Relaxed structures: BaCu2GeSe4

Biaxial strain was applied to BaCu2GeSe4 in the (001) plane. Positive strain is tensile. Indices refer to the conventional cell of the ordered crystal (I222). The atoms and the rest of the lattice relaxed, so that the only stress is the imposed one.

BaCu2GeSe4 (I222), relaxed in r2SCAN (our DFT code):
{"group": "I222", "cell": {"a": 6.527, "b": 7.666, "c": 8.36}, "sites": [["Ba", "2a", 0, 0, 0], ["Cu", "4j", 0, 0.5, 0.1557], ["Ge", "2c", 0, 0, 0.5], ["Se", "8k", 0.2138, 0.1752, 0.6654]]}

BaCu2GeSe4 (I222), relaxed in PBEsol (our DFT code):
{"group": "I222", "cell": {"a": 6.474, "b": 7.465, "c": 8.205}, "sites": [["Ba", "2a", 0, 0, 0], ["Cu", "4j", 0, 0.5, 0.1588], ["Ge", "2c", 0, 0, 0.5], ["Se", "8k", 0.2142, 0.1816, 0.6692]]}

BaCu2GeSe4 (I222), relaxed in LDA (VASP):
{"group": "I222", "cell": {"a": 6.439, "b": 7.335, "c": 8.081}, "sites": [["Ba", "2a", 0, 0, 0], ["Cu", "4j", 0, 0.5, 0.1596], ["Ge", "2c", 0, 0, 0.5], ["Se", "8k", 0.2143, 0.1843, 0.6703]]}

BaCu2GeSe4 (I222), relaxed in r2SCAN+rVV10 (our DFT code):
{"group": "I222", "cell": {"a": 6.514, "b": 7.545, "c": 8.251}, "sites": [["Ba", "2a", 0, 0, 0], ["Cu", "4j", 0, 0.5, 0.1586], ["Ge", "2c", 0, 0, 0.5], ["Se", "8k", 0.2133, 0.1788, 0.6665]]}

BaCu2GeSe4 (I222), relaxed in OFR2 (VASP):
{"group": "I222", "cell": {"a": 6.495, "b": 7.499, "c": 8.206}, "sites": [["Ba", "2a", 0, 0, 0], ["Cu", "4j", 0, 0.5, 0.1583], ["Ge", "2c", 0, 0, 0.5], ["Se", "8k", 0.2139, 0.1802, 0.6683]]}

BaCu2GeSe4 (I222), relaxed in PBE0 (our DFT code):
{"group": "I222", "cell": {"a": 6.537, "b": 7.684, "c": 8.379}, "sites": [["Ba", "2a", 0, 0, 0], ["Cu", "4j", 0, 0.5, 0.1638], ["Ge", "2c", 0, 0, 0.5], ["Se", "8k", 0.2109, 0.175, 0.6645]]}

BaCu2GeSe4 (I222), relaxed in HSE06 (our DFT code):
{"group": "I222", "cell": {"a": 6.541, "b": 7.683, "c": 8.384}, "sites": [["Ba", "2a", 0, 0, 0], ["Cu", "4j", 0, 0.5, 0.1637], ["Ge", "2c", 0, 0, 0.5], ["Se", "8k", 0.2109, 0.1751, 0.6646]]}

BaCu2GeSe4 (I222), relaxed in rev-vdW-DF2 (CP2K):
{"group": "I222", "cell": {"a": 6.598, "b": 7.646, "c": 8.397}, "sites": [["Ba", "2a", 0, 0, 0], ["Cu", "4j", 0, 0.5, 0.1589], ["Ge", "2c", 0, 0, 0.5], ["Se", "8k", 0.2133, 0.1803, 0.6692]]}

BaCu2GeSe4 (I222), -1.5% biaxial strain in the (001) plane, relaxed in r2SCAN (our DFT code):
{"group": "I222", "cell": {"a": 6.43, "b": 7.551, "c": 8.477}, "sites": [["Ba", "2a", 0, 0, 0], ["Cu", "4j", 0, 0.5, 0.1555], ["Ge", "2c", 0, 0, 0.5], ["Se", "8k", 0.2117, 0.1787, 0.665]]}

BaCu2GeSe4 (I222), -1.5% biaxial strain in the (001) plane, relaxed in PBEsol (our DFT code):
{"group": "I222", "cell": {"a": 6.377, "b": 7.353, "c": 8.325}, "sites": [["Ba", "2a", 0, 0, 0], ["Cu", "4j", 0, 0.5, 0.1585], ["Ge", "2c", 0, 0, 0.5], ["Se", "8k", 0.2116, 0.1851, 0.6691]]}

BaCu2GeSe4 (I222), -1.5% biaxial strain in the (001) plane, relaxed in LDA (VASP):
{"group": "I222", "cell": {"a": 6.342, "b": 7.226, "c": 8.204}, "sites": [["Ba", "2a", 0, 0, 0], ["Cu", "4j", 0, 0.5, 0.1594], ["Ge", "2c", 0, 0, 0.5], ["Se", "8k", 0.2115, 0.1877, 0.6704]]}

BaCu2GeSe4 (I222), -1.5% biaxial strain in the (001) plane, relaxed in r2SCAN+rVV10 (our DFT code):
{"group": "I222", "cell": {"a": 6.417, "b": 7.433, "c": 8.37}, "sites": [["Ba", "2a", 0, 0, 0], ["Cu", "4j", 0, 0.5, 0.1585], ["Ge", "2c", 0, 0, 0.5], ["Se", "8k", 0.2109, 0.1822, 0.6662]]}

BaCu2GeSe4 (I222), -1.5% biaxial strain in the (001) plane, relaxed in PBE0 (our DFT code):
{"group": "I222", "cell": {"a": 6.44, "b": 7.567, "c": 8.499}, "sites": [["Ba", "2a", 0, 0, 0], ["Cu", "4j", 0, 0.5, 0.1659], ["Ge", "2c", 0, 0, 0.5], ["Se", "8k", 0.2091, 0.1786, 0.6639]]}

BaCu2GeSe4 (I222), -1.5% biaxial strain in the (001) plane, relaxed in HSE06 (our DFT code):
{"group": "I222", "cell": {"a": 6.444, "b": 7.566, "c": 8.504}, "sites": [["Ba", "2a", 0, 0, 0], ["Cu", "4j", 0, 0.5, 0.1659], ["Ge", "2c", 0, 0, 0.5], ["Se", "8k", 0.2091, 0.1787, 0.664]]}

BaCu2GeSe4 (I222), -1.5% biaxial strain in the (001) plane, relaxed in rev-vdW-DF2 (CP2K):
{"group": "I222", "cell": {"a": 6.499, "b": 7.53, "c": 8.521}, "sites": [["Ba", "2a", 0, 0, 0], ["Cu", "4j", 0, 0.5, 0.1585], ["Ge", "2c", 0, 0, 0.5], ["Se", "8k", 0.2108, 0.1838, 0.6689]]}

BaCu2GeSe4 (I222), -0.75% biaxial strain in the (001) plane, relaxed in r2SCAN (our DFT code):
{"group": "I222", "cell": {"a": 6.479, "b": 7.609, "c": 8.416}, "sites": [["Ba", "2a", 0, 0, 0], ["Cu", "4j", 0, 0.5, 0.1556], ["Ge", "2c", 0, 0, 0.5], ["Se", "8k", 0.2128, 0.177, 0.6652]]}

BaCu2GeSe4 (I222), -0.75% biaxial strain in the (001) plane, relaxed in PBEsol (our DFT code):
{"group": "I222", "cell": {"a": 6.426, "b": 7.409, "c": 8.262}, "sites": [["Ba", "2a", 0, 0, 0], ["Cu", "4j", 0, 0.5, 0.1586], ["Ge", "2c", 0, 0, 0.5], ["Se", "8k", 0.2129, 0.1834, 0.6692]]}

BaCu2GeSe4 (I222), -0.75% biaxial strain in the (001) plane, relaxed in LDA (VASP):
{"group": "I222", "cell": {"a": 6.39, "b": 7.281, "c": 8.14}, "sites": [["Ba", "2a", 0, 0, 0], ["Cu", "4j", 0, 0.5, 0.1595], ["Ge", "2c", 0, 0, 0.5], ["Se", "8k", 0.2129, 0.186, 0.6703]]}

BaCu2GeSe4 (I222), -0.75% biaxial strain in the (001) plane, relaxed in r2SCAN+rVV10 (our DFT code):
{"group": "I222", "cell": {"a": 6.465, "b": 7.49, "c": 8.309}, "sites": [["Ba", "2a", 0, 0, 0], ["Cu", "4j", 0, 0.5, 0.1585], ["Ge", "2c", 0, 0, 0.5], ["Se", "8k", 0.2121, 0.1805, 0.6664]]}

BaCu2GeSe4 (I222), -0.75% biaxial strain in the (001) plane, relaxed in PBE0 (our DFT code):
{"group": "I222", "cell": {"a": 6.489, "b": 7.625, "c": 8.436}, "sites": [["Ba", "2a", 0, 0, 0], ["Cu", "4j", 0, 0.5, 0.1651], ["Ge", "2c", 0, 0, 0.5], ["Se", "8k", 0.2101, 0.1768, 0.6643]]}

BaCu2GeSe4 (I222), -0.75% biaxial strain in the (001) plane, relaxed in HSE06 (our DFT code):
{"group": "I222", "cell": {"a": 6.493, "b": 7.623, "c": 8.442}, "sites": [["Ba", "2a", 0, 0, 0], ["Cu", "4j", 0, 0.5, 0.1651], ["Ge", "2c", 0, 0, 0.5], ["Se", "8k", 0.21, 0.1769, 0.6643]]}

BaCu2GeSe4 (I222), -0.75% biaxial strain in the (001) plane, relaxed in rev-vdW-DF2 (CP2K):
{"group": "I222", "cell": {"a": 6.548, "b": 7.587, "c": 8.457}, "sites": [["Ba", "2a", 0, 0, 0], ["Cu", "4j", 0, 0.5, 0.1588], ["Ge", "2c", 0, 0, 0.5], ["Se", "8k", 0.212, 0.1821, 0.669]]}

BaCu2GeSe4 (I222), +0.75% biaxial strain in the (001) plane, relaxed in r2SCAN (our DFT code):
{"group": "I222", "cell": {"a": 6.577, "b": 7.724, "c": 8.308}, "sites": [["Ba", "2a", 0, 0, 0], ["Cu", "4j", 0, 0.5, 0.1558], ["Ge", "2c", 0, 0, 0.5], ["Se", "8k", 0.2147, 0.1734, 0.6656]]}

BaCu2GeSe4 (I222), +0.75% biaxial strain in the (001) plane, relaxed in PBEsol (our DFT code):
{"group": "I222", "cell": {"a": 6.523, "b": 7.521, "c": 8.152}, "sites": [["Ba", "2a", 0, 0, 0], ["Cu", "4j", 0, 0.5, 0.1589], ["Ge", "2c", 0, 0, 0.5], ["Se", "8k", 0.2153, 0.1799, 0.6692]]}

BaCu2GeSe4 (I222), +0.75% biaxial strain in the (001) plane, relaxed in LDA (VASP):
{"group": "I222", "cell": {"a": 6.487, "b": 7.391, "c": 8.026}, "sites": [["Ba", "2a", 0, 0, 0], ["Cu", "4j", 0, 0.5, 0.1597], ["Ge", "2c", 0, 0, 0.5], ["Se", "8k", 0.2155, 0.1826, 0.6702]]}

BaCu2GeSe4 (I222), +0.75% biaxial strain in the (001) plane, relaxed in r2SCAN+rVV10 (our DFT code):
{"group": "I222", "cell": {"a": 6.563, "b": 7.603, "c": 8.199}, "sites": [["Ba", "2a", 0, 0, 0], ["Cu", "4j", 0, 0.5, 0.1586], ["Ge", "2c", 0, 0, 0.5], ["Se", "8k", 0.2143, 0.1771, 0.6666]]}

BaCu2GeSe4 (I222), +0.75% biaxial strain in the (001) plane, relaxed in PBE0 (our DFT code):
{"group": "I222", "cell": {"a": 6.587, "b": 7.74, "c": 8.327}, "sites": [["Ba", "2a", 0, 0, 0], ["Cu", "4j", 0, 0.5, 0.1635], ["Ge", "2c", 0, 0, 0.5], ["Se", "8k", 0.2117, 0.1731, 0.6648]]}

BaCu2GeSe4 (I222), +0.75% biaxial strain in the (001) plane, relaxed in HSE06 (our DFT code):
{"group": "I222", "cell": {"a": 6.591, "b": 7.739, "c": 8.333}, "sites": [["Ba", "2a", 0, 0, 0], ["Cu", "4j", 0, 0.5, 0.1635], ["Ge", "2c", 0, 0, 0.5], ["Se", "8k", 0.2117, 0.1732, 0.6649]]}

BaCu2GeSe4 (I222), +0.75% biaxial strain in the (001) plane, relaxed in rev-vdW-DF2 (CP2K):
{"group": "I222", "cell": {"a": 6.647, "b": 7.702, "c": 8.342}, "sites": [["Ba", "2a", 0, 0, 0], ["Cu", "4j", 0, 0.5, 0.1592], ["Ge", "2c", 0, 0, 0.5], ["Se", "8k", 0.2143, 0.1785, 0.6693]]}

BaCu2GeSe4 (I222), +1.5% biaxial strain in the (001) plane, relaxed in r2SCAN (our DFT code):
{"group": "I222", "cell": {"a": 6.626, "b": 7.781, "c": 8.261}, "sites": [["Ba", "2a", 0, 0, 0], ["Cu", "4j", 0, 0.5, 0.1558], ["Ge", "2c", 0, 0, 0.5], ["Se", "8k", 0.2156, 0.1716, 0.6659]]}

BaCu2GeSe4 (I222), +1.5% biaxial strain in the (001) plane, relaxed in PBEsol (our DFT code):
{"group": "I222", "cell": {"a": 6.571, "b": 7.577, "c": 8.104}, "sites": [["Ba", "2a", 0, 0, 0], ["Cu", "4j", 0, 0.5, 0.1589], ["Ge", "2c", 0, 0, 0.5], ["Se", "8k", 0.2164, 0.1781, 0.6693]]}

BaCu2GeSe4 (I222), +1.5% biaxial strain in the (001) plane, relaxed in LDA (VASP):
{"group": "I222", "cell": {"a": 6.535, "b": 7.446, "c": 7.977}, "sites": [["Ba", "2a", 0, 0, 0], ["Cu", "4j", 0, 0.5, 0.1597], ["Ge", "2c", 0, 0, 0.5], ["Se", "8k", 0.2167, 0.1809, 0.6702]]}

BaCu2GeSe4 (I222), +1.5% biaxial strain in the (001) plane, relaxed in r2SCAN+rVV10 (our DFT code):
{"group": "I222", "cell": {"a": 6.612, "b": 7.659, "c": 8.151}, "sites": [["Ba", "2a", 0, 0, 0], ["Cu", "4j", 0, 0.5, 0.1586], ["Ge", "2c", 0, 0, 0.5], ["Se", "8k", 0.2153, 0.1754, 0.6667]]}

BaCu2GeSe4 (I222), +1.5% biaxial strain in the (001) plane, relaxed in OFR2 (VASP):
{"group": "I222", "cell": {"a": 6.593, "b": 7.612, "c": 8.109}, "sites": [["Ba", "2a", 0, 0, 0], ["Cu", "4j", 0, 0.5, 0.1584], ["Ge", "2c", 0, 0, 0.5], ["Se", "8k", 0.2159, 0.1766, 0.6685]]}

BaCu2GeSe4 (I222), +1.5% biaxial strain in the (001) plane, relaxed in PBE0 (our DFT code):
{"group": "I222", "cell": {"a": 6.636, "b": 7.798, "c": 8.281}, "sites": [["Ba", "2a", 0, 0, 0], ["Cu", "4j", 0, 0.5, 0.1633], ["Ge", "2c", 0, 0, 0.5], ["Se", "8k", 0.2124, 0.1712, 0.6652]]}

BaCu2GeSe4 (I222), +1.5% biaxial strain in the (001) plane, relaxed in HSE06 (our DFT code):
{"group": "I222", "cell": {"a": 6.64, "b": 7.796, "c": 8.286}, "sites": [["Ba", "2a", 0, 0, 0], ["Cu", "4j", 0, 0.5, 0.1632], ["Ge", "2c", 0, 0, 0.5], ["Se", "8k", 0.2124, 0.1713, 0.6652]]}

BaCu2GeSe4 (I222), +1.5% biaxial strain in the (001) plane, relaxed in rev-vdW-DF2 (CP2K):
{"group": "I222", "cell": {"a": 6.697, "b": 7.759, "c": 8.296}, "sites": [["Ba", "2a", 0, 0, 0], ["Cu", "4j", 0, 0.5, 0.1589], ["Ge", "2c", 0, 0, 0.5], ["Se", "8k", 0.2154, 0.1768, 0.6694]]}

BaCu2GeSe4 (I222), +1.5% biaxial strain in the (001) plane, other dimensions held, relaxed in r2SCAN (our DFT code):
{"group": "I222", "cell": {"a": 6.626, "b": 7.781, "c": 8.359}, "sites": [["Ba", "2a", 0, 0, 0], ["Cu", "4j", 0, 0.5, 0.1541], ["Ge", "2c", 0, 0, 0.5], ["Se", "8k", 0.2152, 0.171, 0.6651]]}

BaCu2GeSe4 (I222), +1.5% biaxial strain in the (001) plane, other dimensions held, relaxed in PBEsol (our DFT code):
{"group": "I222", "cell": {"a": 6.571, "b": 7.577, "c": 8.205}, "sites": [["Ba", "2a", 0, 0, 0], ["Cu", "4j", 0, 0.5, 0.1572], ["Ge", "2c", 0, 0, 0.5], ["Se", "8k", 0.216, 0.1773, 0.6686]]}

BaCu2GeSe4 (I222), +1.5% biaxial strain in the (001) plane, other dimensions held, relaxed in LDA (VASP):
{"group": "I222", "cell": {"a": 6.535, "b": 7.446, "c": 8.081}, "sites": [["Ba", "2a", 0, 0, 0], ["Cu", "4j", 0, 0.5, 0.1575], ["Ge", "2c", 0, 0, 0.5], ["Se", "8k", 0.2163, 0.18, 0.6696]]}

BaCu2GeSe4 (I222), +1.5% biaxial strain in the (001) plane, other dimensions held, relaxed in r2SCAN+rVV10 (our DFT code):
{"group": "I222", "cell": {"a": 6.612, "b": 7.659, "c": 8.251}, "sites": [["Ba", "2a", 0, 0, 0], ["Cu", "4j", 0, 0.5, 0.1568], ["Ge", "2c", 0, 0, 0.5], ["Se", "8k", 0.2149, 0.1747, 0.6661]]}

BaCu2GeSe4 (I222), +1.5% biaxial strain in the (001) plane, other dimensions held, relaxed in PBE0 (our DFT code):
{"group": "I222", "cell": {"a": 6.636, "b": 7.798, "c": 8.379}, "sites": [["Ba", "2a", 0, 0, 0], ["Cu", "4j", 0, 0.5, 0.1616], ["Ge", "2c", 0, 0, 0.5], ["Se", "8k", 0.2121, 0.1707, 0.6644]]}

BaCu2GeSe4 (I222), +1.5% biaxial strain in the (001) plane, other dimensions held, relaxed in HSE06 (our DFT code):
{"group": "I222", "cell": {"a": 6.64, "b": 7.796, "c": 8.384}, "sites": [["Ba", "2a", 0, 0, 0], ["Cu", "4j", 0, 0.5, 0.1615], ["Ge", "2c", 0, 0, 0.5], ["Se", "8k", 0.212, 0.1708, 0.6645]]}

BaCu2GeSe4 (I222), +1.5% biaxial strain in the (001) plane, other dimensions held, relaxed in rev-vdW-DF2 (CP2K):
{"group": "I222", "cell": {"a": 6.697, "b": 7.759, "c": 8.396}, "sites": [["Ba", "2a", 0, 0, 0], ["Cu", "4j", 0, 0.5, 0.1582], ["Ge", "2c", 0, 0, 0.5], ["Se", "8k", 0.215, 0.1762, 0.6688]]}
